Monoclinic SrCr2Mn2O8 from first principles

The starting structure is that of BaMn4O8 (C2/m), with the Mn on one of its sites replaced by Cr, and Ba replaced by Sr.

VASP relaxed the atoms and the lattice in PBE+U, with PBE PAW potentials (O, Cr_pv, Mn_pv, Sr_sv), a 520 eV cutoff, Gaussian smearing of 0.05 eV, U = 3.7 eV on Cr d, U = 3.9 eV on Mn d and 8×8×8 k-points along the computed cell's own vectors. r2SCAN was run once at that geometry, with no U, from the same starting spins. Its potential for Cr has the 3p shell in the core. The spins are collinear and spin–orbit coupling is left out, so no moment has an orbital part. An atom's moment is the part within a sphere round it, so the atoms' moments needn't add up to the cell's. In a test, such moments on V to Ni lay typically 0.2 to 0.4 μB from measured ordered moments. In a test, a search of spin orders like the one below ended with antiparallel spins for three in four known antiferromagnets, and with parallel ones for seven in eight ferromagnets.

Computing times, on virtual CPUs of a shared server
Method | k-points | Work | Runs | Total CPU time
PBE+U (VASP) | 8×8×8 | 1 cell of 13 atoms, relaxed | 6 | 5.9 h
r2SCAN (VASP) | 8×8×8 | 1 cell of 13 atoms, fixed geometry | 1 | 2 h
A total includes any relaxation, mostly from another method's geometry, and further runs for band edges, spin states, other properties or references, whose cells and meshes can differ.

A machine-learned potential finds that the relaxed structure, once disturbed, distorts and gains about 10 meV per atom or more. The PBE+U formation energy is against the pure elements, each relaxed by the same method but with no U on Cr or Mn. It includes the fitted corrections of Wang et al. (2021) that the Materials Project uses: −0.687 eV for each O, −1.999 eV for each Cr and −1.668 eV for each Mn. In a test on known compounds, such values lay typically 0.05 eV per atom from measured enthalpies, and over 0.18 in one case of ten. It doesn't show whether the crystal is stable against other compounds.

The crystal is monoclinic (C2/m). Its 13-atom cell in extended XYZ format, in Å:
13
Lattice="0 -3.0242 0 -6.5622 1.5121 -0.1438 -0.308 1.5121 -7.1658" pbc="T T T"
O -4.693 0 -6.816
O -2.177 0 -0.494
O -0.359 -1.512 -4.678
O -6.511 1.512 -2.632
O -2.197 -1.512 -3.001
O -4.673 1.512 -4.308
O -4.428 0 -1.935
O -2.442 0 -5.375
Cr -3.276 -1.512 -1.351
Cr -3.594 1.512 -5.959
Mn -5.482 0 -3.471
Mn -1.388 0 -3.839
Sr 0 -1.512 0

Spin moments in μB, in the same order of atoms:
PBE+U: −0.05 −0.05 −0.11 −0.11 −0.07 −0.07 −0.08 −0.08 2.93 2.93 3.24 3.24 0.01
r2SCAN: −0.01 −0.01 −0.03 −0.03 0.01 0.01 −0.02 −0.02 2.85 2.85 3.04 3.04 0.01

Net spin moment of the 13-atom cell: PBE+U gives 12.00 μB, r2SCAN gives 11.99 μB
Formation energy: PBE+U gives −2.261 eV/atom
Volume: PBE+U gives 10.93 Å³ per atom

In PBE+U the state given has parallel spins, and a gap at the computed k-points. Its spins started with sizes of 4 μB on Cr and 5 μB on Mn. The crystal was first relaxed from a start with parallel spins, and two other patterns of signs were then tried at that geometry. The first state is the one given. The nearest other had antiparallel spins that cancel, and lay 19 meV per atom of Cr or Mn above it. An order that wasn't tried may lie lower. The relaxation kept the symmetry of the atoms and their starting spins. Any distortions of under 0.02 Å were then averaged out.